Relaxed structures: Ti2CuGe

In Ti2CuGe, every Ti atom was replaced by Mn, Zr, Nb or Hf. Each began in the structure of Ti2CuGe, and the atoms and the lattice relaxed within its symmetry.

Ti2CuGe (P4/mmm), relaxed in LDA (VASP):
{"group": "P4/mmm", "cell": {"a": 3.847, "c": 3.761}, "sites": [["Cu", "1a", 0, 0, 0], ["Ge", "1c", 0.5, 0.5, 0], ["Ti", "2e", 0, 0.5, 0.5]]}

Ti2CuGe (P4/mmm), relaxed in N12 (VASP):
{"group": "P4/mmm", "cell": {"a": 3.91, "c": 3.758}, "sites": [["Cu", "1a", 0, 0, 0], ["Ge", "1c", 0.5, 0.5, 0], ["Ti", "2e", 0, 0.5, 0.5]]}

Mn2CuGe (P4/mmm), spin-polarized, relaxed in LDA (VASP):
{"group": "P4/mmm", "cell": {"a": 3.625, "c": 3.559}, "sites": [["Cu", "1a", 0, 0, 0], ["Ge", "1c", 0.5, 0.5, 0], ["Mn", "2e", 0, 0.5, 0.5]]}

Mn2CuGe (P4/mmm), spin-polarized, relaxed in N12 (VASP):
{"group": "P4/mmm", "cell": {"a": 3.681, "c": 3.578}, "sites": [["Cu", "1a", 0, 0, 0], ["Ge", "1c", 0.5, 0.5, 0], ["Mn", "2e", 0, 0.5, 0.5]]}

Mn2CuGe (P4/mmm), spin-polarized, relaxed in HSE06 (our DFT code) (doubtful):
{"group": "P4/mmm", "cell": {"a": 4.106, "c": 3.635}, "sites": [["Cu", "1a", 0, 0, 0], ["Ge", "1c", 0.5, 0.5, 0], ["Mn", "2e", 0, 0.5, 0.5]]}

Mn2CuGe (P4/mmm), spin-polarized, relaxed in HSEsol (our DFT code) (doubtful):
{"group": "P4/mmm", "cell": {"a": 4.055, "c": 3.568}, "sites": [["Cu", "1a", 0, 0, 0], ["Ge", "1c", 0.5, 0.5, 0], ["Mn", "2e", 0, 0.5, 0.5]]}

Zr2CuGe (P4/mmm), unstable to distortion according to a learned potential, relaxed in PBEsol (our DFT code):
{"group": "P4/mmm", "cell": {"a": 4.311, "c": 3.736}, "sites": [["Cu", "1a", 0, 0, 0], ["Ge", "1c", 0.5, 0.5, 0], ["Zr", "2e", 0, 0.5, 0.5]]}

Zr2CuGe (P4/mmm), unstable to distortion according to a learned potential, relaxed in LDA (VASP):
{"group": "P4/mmm", "cell": {"a": 4.273, "c": 3.713}, "sites": [["Cu", "1a", 0, 0, 0], ["Ge", "1c", 0.5, 0.5, 0], ["Zr", "2e", 0, 0.5, 0.5]]}

Zr2CuGe (P4/mmm), unstable to distortion according to a learned potential, relaxed in N12 (VASP):
{"group": "P4/mmm", "cell": {"a": 4.344, "c": 3.693}, "sites": [["Cu", "1a", 0, 0, 0], ["Ge", "1c", 0.5, 0.5, 0], ["Zr", "2e", 0, 0.5, 0.5]]}

Zr2CuGe (P4/mmm), unstable to distortion according to a learned potential, relaxed in HSE06 (our DFT code):
{"group": "P4/mmm", "cell": {"a": 4.396, "c": 3.7}, "sites": [["Cu", "1a", 0, 0, 0], ["Ge", "1c", 0.5, 0.5, 0], ["Zr", "2e", 0, 0.5, 0.5]]}

Zr2CuGe (P4/mmm), unstable to distortion according to a learned potential, relaxed in HSEsol (our DFT code):
{"group": "P4/mmm", "cell": {"a": 4.353, "c": 3.673}, "sites": [["Cu", "1a", 0, 0, 0], ["Ge", "1c", 0.5, 0.5, 0], ["Zr", "2e", 0, 0.5, 0.5]]}

Nb2CuGe (P4/mmm), relaxed in PBEsol (our DFT code):
{"group": "P4/mmm", "cell": {"a": 3.892, "c": 4.023}, "sites": [["Cu", "1a", 0, 0, 0], ["Ge", "1c", 0.5, 0.5, 0], ["Nb", "2e", 0, 0.5, 0.5]]}

Nb2CuGe (P4/mmm), relaxed in LDA (VASP):
{"group": "P4/mmm", "cell": {"a": 3.865, "c": 3.994}, "sites": [["Cu", "1a", 0, 0, 0], ["Ge", "1c", 0.5, 0.5, 0], ["Nb", "2e", 0, 0.5, 0.5]]}

Nb2CuGe (P4/mmm), relaxed in N12 (VASP):
{"group": "P4/mmm", "cell": {"a": 3.892, "c": 4.041}, "sites": [["Cu", "1a", 0, 0, 0], ["Ge", "1c", 0.5, 0.5, 0], ["Nb", "2e", 0, 0.5, 0.5]]}

Nb2CuGe (P4/mmm), relaxed in HSE06 (our DFT code):
{"group": "P4/mmm", "cell": {"a": 3.922, "c": 4.036}, "sites": [["Cu", "1a", 0, 0, 0], ["Ge", "1c", 0.5, 0.5, 0], ["Nb", "2e", 0, 0.5, 0.5]]}

Nb2CuGe (P4/mmm), relaxed in HSEsol (our DFT code):
{"group": "P4/mmm", "cell": {"a": 3.89, "c": 4.007}, "sites": [["Cu", "1a", 0, 0, 0], ["Ge", "1c", 0.5, 0.5, 0], ["Nb", "2e", 0, 0.5, 0.5]]}

Hf2CuGe (P4/mmm), unstable to distortion according to a learned potential, relaxed in PBEsol (our DFT code):
{"group": "P4/mmm", "cell": {"a": 4.252, "c": 3.737}, "sites": [["Cu", "1a", 0, 0, 0], ["Ge", "1c", 0.5, 0.5, 0], ["Hf", "2e", 0, 0.5, 0.5]]}

Hf2CuGe (P4/mmm), unstable to distortion according to a learned potential, relaxed in LDA (VASP):
{"group": "P4/mmm", "cell": {"a": 4.201, "c": 3.715}, "sites": [["Cu", "1a", 0, 0, 0], ["Ge", "1c", 0.5, 0.5, 0], ["Hf", "2e", 0, 0.5, 0.5]]}

Hf2CuGe (P4/mmm), unstable to distortion according to a learned potential, relaxed in N12 (VASP):
{"group": "P4/mmm", "cell": {"a": 4.26, "c": 3.708}, "sites": [["Cu", "1a", 0, 0, 0], ["Ge", "1c", 0.5, 0.5, 0], ["Hf", "2e", 0, 0.5, 0.5]]}

Hf2CuGe (P4/mmm), unstable to distortion according to a learned potential, relaxed in HSE06 (our DFT code):
{"group": "P4/mmm", "cell": {"a": 4.341, "c": 3.717}, "sites": [["Cu", "1a", 0, 0, 0], ["Ge", "1c", 0.5, 0.5, 0], ["Hf", "2e", 0, 0.5, 0.5]]}

Hf2CuGe (P4/mmm), unstable to distortion according to a learned potential, relaxed in HSEsol (our DFT code):
{"group": "P4/mmm", "cell": {"a": 4.295, "c": 3.685}, "sites": [["Cu", "1a", 0, 0, 0], ["Ge", "1c", 0.5, 0.5, 0], ["Hf", "2e", 0, 0.5, 0.5]]}

Zr2CuGe (P4/mmm), held on the lattice of Ti2CuGe, relaxed in r2SCAN (our DFT code):
{"group": "P4/mmm", "cell": {"a": 3.939, "c": 3.786}, "sites": [["Cu", "1a", 0, 0, 0], ["Ge", "1c", 0.5, 0.5, 0], ["Zr", "2e", 0, 0.5, 0.5]]}

Zr2CuGe (P4/mmm), held on the lattice of Ti2CuGe, relaxed in PBEsol (our DFT code):
{"group": "P4/mmm", "cell": {"a": 3.893, "c": 3.786}, "sites": [["Cu", "1a", 0, 0, 0], ["Ge", "1c", 0.5, 0.5, 0], ["Zr", "2e", 0, 0.5, 0.5]]}

Zr2CuGe (P4/mmm), held on the lattice of Ti2CuGe, relaxed in LDA (VASP):
{"group": "P4/mmm", "cell": {"a": 3.847, "c": 3.761}, "sites": [["Cu", "1a", 0, 0, 0], ["Ge", "1c", 0.5, 0.5, 0], ["Zr", "2e", 0, 0.5, 0.5]]}

Zr2CuGe (P4/mmm), held on the lattice of Ti2CuGe, relaxed in N12 (VASP):
{"group": "P4/mmm", "cell": {"a": 3.91, "c": 3.758}, "sites": [["Cu", "1a", 0, 0, 0], ["Ge", "1c", 0.5, 0.5, 0], ["Zr", "2e", 0, 0.5, 0.5]]}

Zr2CuGe (P4/mmm), held on the lattice of Ti2CuGe, relaxed in HSE06 (our DFT code):
{"group": "P4/mmm", "cell": {"a": 3.971, "c": 3.744}, "sites": [["Cu", "1a", 0, 0, 0], ["Ge", "1c", 0.5, 0.5, 0], ["Zr", "2e", 0, 0.5, 0.5]]}

Zr2CuGe (P4/mmm), held on the lattice of Ti2CuGe, relaxed in HSEsol (our DFT code):
{"group": "P4/mmm", "cell": {"a": 3.929, "c": 3.714}, "sites": [["Cu", "1a", 0, 0, 0], ["Ge", "1c", 0.5, 0.5, 0], ["Zr", "2e", 0, 0.5, 0.5]]}
